Relaxed structures: Cd6SeTe5

In Cd6SeTe5, one Te atom in 15 (site 2 of 3) was replaced by Cl or I. All runs used one cell of 36 atoms, in which the atoms and the lattice relaxed.

Cd6SeTe5 (C2), relaxed in PBEsol (GPAW):
{"group": "C2", "cell": {"a": 7.67, "b": 4.494, "c": 20.314, "beta": 90.0}, "sites": [["Cd", "4c", 0, 0.4972, 0.2553], ["Cd", "4c", 0.2484, 0.7515, 0.0855], ["Cd", "4c", 0.2489, 0.7511, 0.5752], ["Se", "2b", 0, 0.4993, 0.5], ["Te", "2a", 0, 0.4983, 0], ["Te", "4c", 0.2492, 0.7507, 0.8302], ["Te", "4c", 0.2493, 0.7506, 0.3404]]}

Cd6SeTe5 (C2), relaxed in r2SCAN (VASP):
{"group": "C2", "cell": {"a": 7.753, "b": 4.543, "c": 20.754, "beta": 90.0}, "sites": [["Cd", "4c", 0, 0.4988, 0.7448], ["Cd", "4c", 0.2493, 0.7507, 0.0855], ["Cd", "4c", 0.2496, 0.7504, 0.5754], ["Se", "2b", 0, 0.4997, 0.5], ["Te", "2a", 0, 0.4994, 0], ["Te", "4c", 0.2497, 0.7502, 0.3404], ["Te", "4c", 0.2497, 0.7503, 0.8301]]}

Cd6SeTe5 (C2), relaxed in MS-B86bl (VASP):
{"group": "C2", "cell": {"a": 7.804, "b": 4.564, "c": 20.645, "beta": 90.0}, "sites": [["Cd", "4c", 0.0001, 0.4995, 0.7453], ["Cd", "4c", 0.2498, 0.7504, 0.0851], ["Cd", "4c", 0.25, 0.75, 0.5759], ["Se", "2b", 0, 0.5001, 0.5], ["Te", "2a", 0, 0.5, 0], ["Te", "4c", 0.2499, 0.7499, 0.3398], ["Te", "4c", 0.2499, 0.7502, 0.8305]]}

Cl substituting for Te (site 2 of 3) in Cd6SeTe5 (C2), 1 in 15, relaxed in PBEsol (GPAW):
36
Lattice="7.5894 0 0.0022 -3.7947 6.7546 -0.0011 0.0055 0 20.4357" pbc="T T T"
Cl 3.795 0.004 0.001
Te 0 2.172 0
Te 3.795 4.554 0.001
Cd 1.876 3.385 1.731
Cd 5.719 1.051 1.785
Cd -1.978 5.722 1.79
Te -1.888 3.381 3.414
Te 2.008 1.16 3.451
Te 1.816 5.603 3.451
Cd 0.003 2.232 5.173
Cd 3.803 4.493 5.181
Cd 0.006 6.735 5.313
Te 1.893 3.381 6.919
Te 5.741 1.106 6.969
Te -1.95 5.654 6.97
Cd -1.886 3.382 8.647
Cd 1.911 1.16 8.691
Cd 1.906 5.607 8.692
Se 0.003 2.288 10.218
Se 3.797 4.46 10.219
Se 0.003 6.753 10.218
Cd 5.684 1.16 11.747
Cd -1.901 5.607 11.744
Cd 1.892 3.382 11.789
Te 1.854 1.106 13.468
Te -1.888 3.381 13.516
Te 1.956 5.654 13.466
Cd 0 6.735 15.123
Cd 0.003 2.232 15.262
Cd 3.792 4.493 15.257
Te 5.587 1.16 16.986
Te 1.894 3.381 17.022
Te -1.811 5.603 16.985
Cd 1.983 5.722 18.646
Cd 1.876 1.051 18.653
Cd -1.87 3.385 18.705

Cl substituting for Te (site 2 of 3) in Cd6SeTe5 (C2), 1 in 15, relaxed in r2SCAN (VASP):
36
Lattice="7.6829 0 0.0029 -3.8414 6.8222 -0.0015 0.0075 0 20.8931" pbc="T T T"
Cl 3.841 0.009 0.001
Te 0 2.207 0
Te 3.841 4.569 0.001
Cd 5.778 1.09 1.822
Cd 1.883 3.425 1.783
Cd -2.032 5.762 1.838
Te 2.015 1.162 3.518
Te -1.909 3.416 3.516
Te 1.868 5.676 3.517
Cd 0.007 2.243 5.31
Cd 3.85 4.532 5.321
Cd 0.009 6.793 5.404
Te 5.791 1.123 7.121
Te 1.915 3.416 7.083
Te -1.955 5.706 7.12
Cd 1.937 1.164 8.885
Cd -1.905 3.418 8.852
Cd 1.936 5.675 8.887
Se 0.004 2.298 10.447
Se 3.845 4.515 10.448
Se 0.004 6.821 10.447
Cd 5.753 1.164 12.011
Cd 1.912 3.418 12.041
Cd -1.928 5.675 12.006
Te 1.9 1.123 13.775
Te -1.907 3.416 13.81
Te 1.962 5.706 13.773
Cd -0.002 6.793 15.489
Cd 0 2.243 15.583
Cd 3.841 4.532 15.575
Te 5.675 1.162 17.378
Te 1.916 3.416 17.377
Te -1.861 5.676 17.376
Cd 1.912 1.09 19.074
Cd -1.876 3.425 19.11
Cd 2.04 5.762 19.055

I substituting for Te (site 2 of 3) in Cd6SeTe5 (C2), 1 in 15, relaxed in PBEsol (GPAW):
36
Lattice="7.6418 0 0.0008 -3.8209 6.7552 -0.0004 0.0018 0 20.5704" pbc="T T T"
Te 0 2.185 0
Te 3.821 4.562 0
I 0 6.752 0
Cd 1.905 3.38 1.714
Cd 5.964 1.037 1.941
Cd -2.158 5.723 1.942
Te 1.959 1.211 3.539
Te -1.905 3.379 3.505
Te 1.872 5.545 3.539
Cd 0.003 2.305 5.302
Cd 3.822 4.433 5.304
Cd 0.002 6.748 5.318
Te 5.742 1.139 7.015
Te -1.926 5.622 7.015
Te 1.908 3.38 7.055
Cd 1.926 5.654 8.75
Cd 1.908 1.11 8.751
Cd -1.904 3.382 8.76
Se 0.001 2.239 10.285
Se 3.822 4.514 10.286
Se 0.001 6.753 10.285
Cd 5.735 1.11 11.82
Cd 1.906 3.382 11.81
Cd -1.924 5.654 11.82
Te -1.906 3.38 13.515
Te 1.902 1.139 13.556
Te 1.928 5.622 13.555
Cd -0.001 2.305 15.268
Cd 3.821 4.433 15.268
Cd 0 6.748 15.252
Te 5.685 1.211 17.032
Te -1.87 5.545 17.031
Te 1.907 3.379 17.065
Cd 1.679 1.037 18.63
Cd 2.16 5.723 18.628
Cd -1.903 3.38 18.856

I substituting for Te (site 2 of 3) in Cd6SeTe5 (C2), 1 in 15, relaxed in r2SCAN (VASP):
36
Lattice="7.7379 0 0.0004 -3.869 6.8285 -0.0002 0.0009 0 21.0123" pbc="T T T"
I 3.869 0 0
Te 0 2.235 0
Te 3.869 4.593 0
Cd 1.933 3.415 1.772
Cd 6.049 1.07 1.978
Cd -2.185 5.761 1.978
Te 1.963 1.204 3.607
Te -1.933 3.415 3.597
Te 1.91 5.626 3.607
Cd 0.003 2.33 5.428
Cd 3.869 4.497 5.428
Cd 0.001 6.828 5.422
Te 5.809 1.147 7.166
Te 1.935 3.414 7.204
Te -1.939 5.681 7.165
Cd 1.927 1.117 8.942
Cd 1.943 5.711 8.942
Cd -1.934 3.414 8.951
Se 3.869 0 10.506
Se 0 2.263 10.506
Se 3.869 4.565 10.506
Cd 5.812 1.117 12.071
Cd 1.935 3.414 12.061
Cd -1.943 5.711 12.071
Te 1.929 1.147 13.847
Te -1.934 3.414 13.808
Te 1.94 5.681 13.847
Cd -0.002 2.33 15.584
Cd 3.87 4.497 15.585
Cd 0 6.828 15.591
Te 5.776 1.204 17.406
Te 1.933 3.415 17.415
Te -1.909 5.626 17.406
Cd 1.69 1.07 19.035
Cd 2.186 5.761 19.034
Cd -1.932 3.415 19.24

I substituting for Te (site 2 of 3) in Cd6SeTe5 (C2), 1 in 15, relaxed in MS-B86bl (VASP):
36
Lattice="7.7894 0 -0.0002 -3.8947 6.8647 0.0001 -0.0007 0 20.9295" pbc="T T T"
I 3.895 0.002 0
Te 0 2.245 0
Te 3.895 4.624 0
Cd 1.949 3.434 1.759
Cd 6.108 1.076 1.983
Cd -2.211 5.792 1.981
Te 1.963 1.213 3.594
Te 5.838 3.434 3.586
Te 1.924 5.654 3.594
Cd 3.889 0.002 5.392
Cd -0.005 2.352 5.407
Cd 3.892 4.52 5.407
Te 5.845 1.149 7.127
Te -1.953 5.709 7.13
Te 1.946 3.43 7.168
Cd 1.934 1.122 8.896
Cd 5.834 3.425 8.901
Cd 1.953 5.736 8.896
Se 3.894 0 10.465
Se 0 2.278 10.465
Se 3.894 4.585 10.465
Cd 5.854 1.122 12.034
Cd 1.954 3.425 12.028
Cd -1.954 5.736 12.033
Te 1.943 1.149 13.802
Te -1.947 3.43 13.762
Te 1.953 5.709 13.799
Cd 3.9 0.002 15.537
Cd 0.004 2.352 15.523
Cd 3.897 4.52 15.522
Te 5.825 1.213 17.336
Te 1.95 3.434 17.343
Te -1.925 5.654 17.335
Cd 1.681 1.076 18.946
Cd 2.21 5.792 18.948
Cd 5.84 3.434 19.17
